Li6In5Al (P3m1)

This crystal was built from Li6In5Ga (P3m1; itself made from LiIn by substitution) by replacing Ga by Al.

PBE: plane-wave DFT (VASP), gave the structure
SevenNet-0: machine-learned potential, relaxed for itself

Computing times, on virtual CPUs of a shared server
Method | k-points | One run
PBE (VASP) | 8×8×3 | 3.1 min on 1 CPU
SevenNet-0 | n/a | under 1 s on 1 CPU
One run is the wall time to compute the 12-atom cell from scratch, at fixed geometry with those k-points, plus any analysis of its bands, orbitals and charges, which differs between methods.

A machine-learned potential finds that this structure, once disturbed, distorts and gains at least 24 meV per atom. The density of states is a broadened average over interpolated bands, and can be 20% or more from the value at the Fermi level itself.

Formation energy (eV/atom): PBE gives −0.253, SevenNet-0 gives −0.248
Volume per atom (Å³): PBE gives 19.61, SevenNet-0 gives 19.82
Density of states within 0.4 eV of E_F (states/eV per atom): PBE gives 0.19

It has no band gap in PBE.

At 0 K, SevenNet-0 finds almost no stiffness against one strain.

data_Li6In5Al
_symmetry_space_group_name_H-M 'P3m1'
_symmetry_Int_Tables_number 156
_cell_length_a 4.815
_cell_length_b 4.815
_cell_length_c 11.721
_cell_angle_alpha 90
_cell_angle_beta 90
_cell_angle_gamma 120
loop_
_atom_site_label
_atom_site_fract_x
_atom_site_fract_y
_atom_site_fract_z
Li1 0.3333 0.6667 0.8375
Li2 0 0 0.7518
Li3 0 0 0.4956
Li4 0.6667 0.3333 0.4183
Li5 0.6667 0.3333 0.1694
Li6 0.3333 0.6667 0.0797
Al1 0 0 0.9959
In1 0.6667 0.3333 0.9271
In2 0.6667 0.3333 0.671
In3 0.3333 0.6667 0.5839
In4 0.3333 0.6667 0.3305
In5 0 0 0.2391